Relaxed structures: Y6NiGe2

Biaxial strain was applied to Y6NiGe2 in the (10-10) plane. Positive strain is tensile. Indices refer to the conventional cell of the ordered crystal (P-62m). The atoms and the rest of the lattice relaxed, so that the only stress is the imposed one.

Y6NiGe2 (P-62m), -2% biaxial strain in the (10-10) plane, relaxed in r2SCAN:
{"group": "Amm2", "cell": {"a": 4.145, "b": 13.919, "c": 7.698}, "sites": [["Ge", "4e", 0.5, 0.1697, 0.496], ["Ni", "2a", 0, 0, 0.0021], ["Y", "2a", 0, 0, 0.5969], ["Y", "2b", 0.5, 0, 0.2571], ["Y", "4d", 0, 0.2047, 0.2035], ["Y", "4e", 0.5, 0.1236, 0.8725]]}

Y6NiGe2 (P-62m), -2% biaxial strain in the (10-10) plane, relaxed in PBEsol:
{"group": "Amm2", "cell": {"a": 4.03, "b": 13.782, "c": 7.626}, "sites": [["Ge", "4e", 0.5, 0.1685, 0.4975], ["Ni", "2a", 0, 0, 0.9979], ["Y", "2a", 0, 0, 0.5911], ["Y", "2b", 0.5, 0, 0.2519], ["Y", "4d", 0, 0.2068, 0.2061], ["Y", "4e", 0.5, 0.1228, 0.8759]]}

Y6NiGe2 (P-62m), -1% biaxial strain in the (10-10) plane, relaxed in r2SCAN:
{"group": "Amm2", "cell": {"a": 4.188, "b": 13.765, "c": 7.776}, "sites": [["Ge", "4e", 0.5, 0.1683, 0.4977], ["Ni", "2a", 0, 0, 0.0014], ["Y", "2a", 0, 0, 0.5977], ["Y", "2b", 0.5, 0, 0.256], ["Y", "4d", 0, 0.2028, 0.2024], ["Y", "4e", 0.5, 0.1256, 0.8723]]}

Y6NiGe2 (P-62m), -1% biaxial strain in the (10-10) plane, relaxed in PBEsol:
{"group": "Amm2", "cell": {"a": 4.071, "b": 13.629, "c": 7.704}, "sites": [["Ge", "4e", 0.5, 0.1676, 0.4988], ["Ni", "2a", 0, 0, 0.9985], ["Y", "2a", 0, 0, 0.5904], ["Y", "2b", 0.5, 0, 0.2499], ["Y", "4d", 0, 0.2061, 0.2059], ["Y", "4e", 0.5, 0.1236, 0.8759]]}

Y6NiGe2 (P-62m), +1% biaxial strain in the (10-10) plane, relaxed in r2SCAN:
{"group": "Amm2", "cell": {"a": 4.272, "b": 13.448, "c": 7.934}, "sites": [["Ge", "4e", 0.5, 0.1652, 0.5023], ["Ni", "2a", 0, 0, 0.9988], ["Y", "2a", 0, 0, 0.5958], ["Y", "2b", 0.5, 0, 0.2539], ["Y", "4d", 0, 0.2003, 0.2001], ["Y", "4e", 0.5, 0.1284, 0.8733]]}

Y6NiGe2 (P-62m), +1% biaxial strain in the (10-10) plane, relaxed in PBEsol:
{"group": "Amm2", "cell": {"a": 4.153, "b": 13.334, "c": 7.86}, "sites": [["Ge", "4e", 0.5, 0.1658, 0.5012], ["Ni", "2a", 0, 0, 0.0021], ["Y", "2a", 0, 0, 0.5873], ["Y", "2b", 0.5, 0, 0.2473], ["Y", "4d", 0, 0.2049, 0.2047], ["Y", "4e", 0.5, 0.1247, 0.8757]]}

Y6NiGe2 (P-62m), +2% biaxial strain in the (10-10) plane, relaxed in r2SCAN:
{"group": "Amm2", "cell": {"a": 4.315, "b": 13.299, "c": 8.012}, "sites": [["Ge", "4e", 0.5, 0.1641, 0.5048], ["Ni", "2a", 0, 0, 0.9946], ["Y", "2a", 0, 0, 0.5946], ["Y", "2b", 0.5, 0, 0.2541], ["Y", "4d", 0, 0.1994, 0.1994], ["Y", "4e", 0.5, 0.1291, 0.8741]]}

Y6NiGe2 (P-62m), +2% biaxial strain in the (10-10) plane, relaxed in PBEsol:
{"group": "Amm2", "cell": {"a": 4.194, "b": 13.201, "c": 7.938}, "sites": [["Ge", "4e", 0.5, 0.1651, 0.5023], ["Ni", "2a", 0, 0, 0.0049], ["Y", "2a", 0, 0, 0.5857], ["Y", "2b", 0.5, 0, 0.2469], ["Y", "4d", 0, 0.2045, 0.2033], ["Y", "4e", 0.5, 0.1251, 0.8756]]}

Y6NiGe2 (P-62m), +2% biaxial strain in the (10-10) plane, other dimensions held, relaxed in r2SCAN:
{"group": "Amm2", "cell": {"a": 4.315, "b": 13.605, "c": 8.012}, "sites": [["Ge", "4e", 0.5, 0.1654, 0.502], ["Ni", "2a", 0, 0, 0.0002], ["Y", "2a", 0, 0, 0.5966], ["Y", "2b", 0.5, 0, 0.2545], ["Y", "4d", 0, 0.1999, 0.1993], ["Y", "4e", 0.5, 0.1285, 0.873]]}

Y6NiGe2 (P-62m), +2% biaxial strain in the (10-10) plane, other dimensions held, relaxed in PBEsol:
{"group": "Amm2", "cell": {"a": 4.194, "b": 13.479, "c": 7.938}, "sites": [["Ge", "4e", 0.5, 0.1658, 0.5011], ["Ni", "2a", 0, 0, 0.0028], ["Y", "2a", 0, 0, 0.588], ["Y", "2b", 0.5, 0, 0.2475], ["Y", "4d", 0, 0.2045, 0.2039], ["Y", "4e", 0.5, 0.1247, 0.8758]]}
